Relaxed structures: BaSr2AlO

One point defect at a time was put into BaSr2AlO: O vacancy; Sr vacancy. The perfect cell has 30 atoms. Its lattice was held, and the atoms relaxed.

BaSr2AlO (Pmmm), relaxed in r2SCAN (our DFT code):
{"group": "Pmmm", "cell": {"a": 5.165, "b": 5.166, "c": 5.482}, "sites": [["Al", "1f", 0.5, 0.5, 0], ["Ba", "1a", 0, 0, 0], ["O", "1c", 0, 0, 0.5], ["Sr", "1d", 0.5, 0, 0.5], ["Sr", "1g", 0, 0.5, 0.5]]}

BaSr2AlO (Pmmm), relaxed in PBEsol (our DFT code):
{"group": "Pmmm", "cell": {"a": 5.096, "b": 5.099, "c": 5.403}, "sites": [["Al", "1f", 0.5, 0.5, 0], ["Ba", "1a", 0, 0, 0], ["O", "1c", 0, 0, 0.5], ["Sr", "1d", 0.5, 0, 0.5], ["Sr", "1g", 0, 0.5, 0.5]]}

BaSr2AlO (started in Pmmm), relaxed in r2SCAN+rVV10 (our DFT code):
{"group": "P4/mmm", "cell": {"a": 5.142, "c": 5.451}, "sites": [["Al", "1c", 0.5, 0.5, 0], ["Ba", "1a", 0, 0, 0], ["O", "1b", 0, 0, 0.5], ["Sr", "2e", 0, 0.5, 0.5]]}

BaSr2AlO (started in Pmmm), relaxed in LDA (SIESTA):
{"group": "P4/mmm", "cell": {"a": 5.034, "c": 5.368}, "sites": [["Al", "1c", 0.5, 0.5, 0], ["Ba", "1a", 0, 0, 0], ["O", "1b", 0, 0, 0.5], ["Sr", "2e", 0, 0.5, 0.5]]}

A neutral O vacancy in BaSr2AlO (Pmmm), 30-atom cell, relaxed in r2SCAN (our DFT code):
{"group": "C2/m", "cell": {"a": 15.063, "b": 10.332, "c": 12.119, "beta": 111.48}, "sites": [["Al", "4f", 0.25, 0.25, 0.5], ["Al", "8j", 0.0839, 0.2474, 0.8319], ["Ba", "4i", 0.0823, 0.5, 0.3302], ["Ba", "4i", 0.0875, 0, 0.3273], ["Ba", "4i", 0.2475, 0.5, 0.9957], ["O", "2d", 0, 0.5, 0.5], ["O", "4i", 0.1642, 0.5, 0.1633], ["O", "4i", 0.1662, 0, 0.166], ["Sr", "2a", 0, 0, 0], ["Sr", "2b", 0, 0.5, 0], ["Sr", "4h", 0, 0.2634, 0.5], ["Sr", "4i", 0.1684, 0.5, 0.6679], ["Sr", "4i", 0.1763, 0, 0.6799], ["Sr", "8j", 0.1642, 0.2496, 0.1612]]}

A neutral O vacancy in BaSr2AlO (Pmmm), 30-atom cell, relaxed in PBEsol (our DFT code):
{"group": "C2/m", "cell": {"a": 14.855, "b": 10.198, "c": 11.948, "beta": 111.43}, "sites": [["Al", "4f", 0.25, 0.25, 0.5], ["Al", "8j", 0.0837, 0.2473, 0.8318], ["Ba", "4i", 0.0824, 0.5, 0.3305], ["Ba", "4i", 0.0875, 0, 0.3276], ["Ba", "4i", 0.2475, 0.5, 0.9959], ["O", "2d", 0, 0.5, 0.5], ["O", "4i", 0.1646, 0.5, 0.1637], ["O", "4i", 0.1661, 0, 0.1665], ["Sr", "2a", 0, 0, 0], ["Sr", "2b", 0, 0.5, 0], ["Sr", "4h", 0, 0.2623, 0.5], ["Sr", "4i", 0.1682, 0.5, 0.6676], ["Sr", "4i", 0.1755, 0, 0.6785], ["Sr", "8j", 0.1645, 0.2497, 0.1617]]}

A neutral O vacancy in BaSr2AlO (Pmmm), 30-atom cell, relaxed in r2SCAN+rVV10 (our DFT code):
{"group": "C2/m", "cell": {"a": 14.987, "b": 10.285, "c": 12.054, "beta": 111.42}, "sites": [["Al", "4f", 0.25, 0.25, 0.5], ["Al", "8j", 0.0838, 0.2474, 0.8319], ["Ba", "4i", 0.0823, 0.5, 0.3303], ["Ba", "4i", 0.0874, 0, 0.3276], ["Ba", "4i", 0.2475, 0.5, 0.9958], ["O", "2d", 0, 0.5, 0.5], ["O", "4i", 0.1643, 0.5, 0.1634], ["O", "4i", 0.1662, 0, 0.1661], ["Sr", "2a", 0, 0, 0], ["Sr", "2b", 0, 0.5, 0], ["Sr", "4h", 0, 0.2627, 0.5], ["Sr", "4i", 0.1683, 0.5, 0.6678], ["Sr", "4i", 0.176, 0, 0.6793], ["Sr", "8j", 0.1643, 0.2496, 0.1615]]}

A neutral O vacancy in BaSr2AlO (Pmmm), 30-atom cell, relaxed in LDA (SIESTA):
{"group": "C2/m", "cell": {"a": 14.719, "b": 10.069, "c": 11.858, "beta": 111.72}, "sites": [["Al", "4f", 0.25, 0.25, 0.5], ["Al", "8j", 0.0836, 0.2468, 0.8314], ["Ba", "4i", 0.0824, 0.5, 0.3307], ["Ba", "4i", 0.0874, 0, 0.3286], ["Ba", "4i", 0.2473, 0.5, 0.9957], ["O", "2d", 0, 0.5, 0.5], ["O", "4i", 0.1648, 0.5, 0.1638], ["O", "4i", 0.1662, 0, 0.1666], ["Sr", "2a", 0, 0, 0], ["Sr", "2b", 0, 0.5, 0], ["Sr", "4h", 0, 0.2607, 0.5], ["Sr", "4i", 0.168, 0.5, 0.6672], ["Sr", "4i", 0.1746, 0, 0.6778], ["Sr", "8j", 0.1646, 0.2497, 0.162]]}

A neutral Sr vacancy in BaSr2AlO (Pmmm), 30-atom cell, relaxed in r2SCAN (our DFT code):
{"group": "C2/m", "cell": {"a": 15.063, "b": 10.332, "c": 12.119, "beta": 111.48}, "sites": [["Al", "4i", 0.0785, 0, 0.8303], ["Al", "4i", 0.0972, 0.5, 0.8547], ["Al", "4i", 0.2277, 0, 0.4851], ["Ba", "4e", 0.25, 0.25, 0], ["Ba", "8j", 0.0813, 0.2742, 0.3396], ["O", "4h", 0, 0.2394, 0.5], ["O", "8j", 0.1675, 0.2526, 0.1706], ["Sr", "2c", 0, 0, 0.5], ["Sr", "4g", 0, 0.2712, 0], ["Sr", "4i", 0.1516, 0, 0.1631], ["Sr", "4i", 0.1899, 0.5, 0.1817], ["Sr", "8j", 0.16, 0.2797, 0.6592]]}

A neutral Sr vacancy in BaSr2AlO (Pmmm), 30-atom cell, relaxed in PBEsol (our DFT code):
{"group": "C2/m", "cell": {"a": 14.855, "b": 10.198, "c": 11.948, "beta": 111.43}, "sites": [["Al", "4i", 0.0785, 0, 0.8306], ["Al", "4i", 0.0969, 0.5, 0.8551], ["Al", "4i", 0.2274, 0, 0.4862], ["Ba", "4e", 0.25, 0.25, 0], ["Ba", "8j", 0.0815, 0.2734, 0.3388], ["O", "4h", 0, 0.2407, 0.5], ["O", "8j", 0.1679, 0.2521, 0.1711], ["Sr", "2c", 0, 0, 0.5], ["Sr", "4g", 0, 0.2733, 0], ["Sr", "4i", 0.1505, 0, 0.1612], ["Sr", "4i", 0.1917, 0.5, 0.1839], ["Sr", "8j", 0.1598, 0.2822, 0.6591]]}

A neutral Sr vacancy in BaSr2AlO (Pmmm), 30-atom cell, relaxed in r2SCAN+rVV10 (our DFT code):
{"group": "C2/m", "cell": {"a": 14.987, "b": 10.285, "c": 12.054, "beta": 111.42}, "sites": [["Al", "4i", 0.0786, 0, 0.8302], ["Al", "4i", 0.097, 0.5, 0.8547], ["Al", "4i", 0.2276, 0, 0.4855], ["Ba", "4e", 0.25, 0.25, 0], ["Ba", "8j", 0.081, 0.2755, 0.3398], ["O", "4h", 0, 0.2399, 0.5], ["O", "8j", 0.1676, 0.2524, 0.1708], ["Sr", "2c", 0, 0, 0.5], ["Sr", "4g", 0, 0.2703, 0], ["Sr", "4i", 0.1517, 0, 0.1634], ["Sr", "4i", 0.1894, 0.5, 0.1814], ["Sr", "8j", 0.1604, 0.2793, 0.6596]]}

A neutral Sr vacancy in BaSr2AlO (Pmmm), 30-atom cell, relaxed in LDA (SIESTA):
{"group": "C2/m", "cell": {"a": 14.719, "b": 10.069, "c": 11.858, "beta": 111.72}, "sites": [["Al", "4i", 0.0784, 0, 0.8301], ["Al", "4i", 0.0965, 0.5, 0.8553], ["Al", "4i", 0.2268, 0, 0.4862], ["Ba", "4e", 0.25, 0.25, 0], ["Ba", "8j", 0.0817, 0.2743, 0.3386], ["O", "4h", 0, 0.2422, 0.5], ["O", "8j", 0.1681, 0.2516, 0.1714], ["Sr", "2c", 0, 0, 0.5], ["Sr", "4g", 0, 0.2734, 0], ["Sr", "4i", 0.1499, 0, 0.1609], ["Sr", "4i", 0.1923, 0.5, 0.1847], ["Sr", "8j", 0.1603, 0.2833, 0.6598]]}
